Relaxed structures: TaNbC2

In TaNbC2, every C atom was replaced by N or P. Each began in the structure of TaNbC2, and the atoms and the lattice relaxed within its symmetry.

TaNbC2 (P-6m2), relaxed in vdW-DF-C09 (SIESTA):
{"group": "P-6m2", "cell": {"a": 3.033, "c": 5.735}, "sites": [["C", "2h", "1/3", "2/3", 0.2516], ["Nb", "1e", "2/3", "1/3", 0], ["Ta", "1f", "2/3", "1/3", 0.5]]}

TaNbN2 (P-6m2), relaxed in vdW-DF-C09 (SIESTA):
{"group": "P-6m2", "cell": {"a": 2.936, "c": 5.752}, "sites": [["N", "2h", "1/3", "2/3", 0.2519], ["Nb", "1e", "2/3", "1/3", 0], ["Ta", "1f", "2/3", "1/3", 0.5]]}

TaNbP2 (P-6m2), relaxed in PBEsol (our DFT code):
{"group": "P-6m2", "cell": {"a": 3.287, "c": 6.638}, "sites": [["Nb", "1e", "2/3", "1/3", 0], ["P", "2h", "1/3", "2/3", 0.25], ["Ta", "1f", "2/3", "1/3", 0.5]]}

TaNbP2 (P-6m2), relaxed in vdW-DF-C09 (SIESTA):
{"group": "P-6m2", "cell": {"a": 3.296, "c": 6.676}, "sites": [["Nb", "1e", "2/3", "1/3", 0], ["P", "2h", "1/3", "2/3", 0.2501], ["Ta", "1f", "2/3", "1/3", 0.5]]}

TaNbN2 (P-6m2), held on the lattice of TaNbC2, relaxed in PBEsol (our DFT code):
{"group": "P-6m2", "cell": {"a": 3.026, "c": 5.716}, "sites": [["N", "2h", "1/3", "2/3", 0.2521], ["Nb", "1e", "2/3", "1/3", 0], ["Ta", "1f", "2/3", "1/3", 0.5]]}

TaNbN2 (P-6m2), held on the lattice of TaNbC2, relaxed in r2SCAN (our DFT code):
{"group": "P-6m2", "cell": {"a": 3.053, "c": 5.724}, "sites": [["N", "2h", "1/3", "2/3", 0.2527], ["Nb", "1e", "2/3", "1/3", 0], ["Ta", "1f", "2/3", "1/3", 0.5]]}

TaNbN2 (P-6m2), held on the lattice of TaNbC2, relaxed in vdW-DF-C09 (SIESTA):
{"group": "P-6m2", "cell": {"a": 3.033, "c": 5.735}, "sites": [["N", "2h", "1/3", "2/3", 0.2523], ["Nb", "1e", "2/3", "1/3", 0], ["Ta", "1f", "2/3", "1/3", 0.5]]}
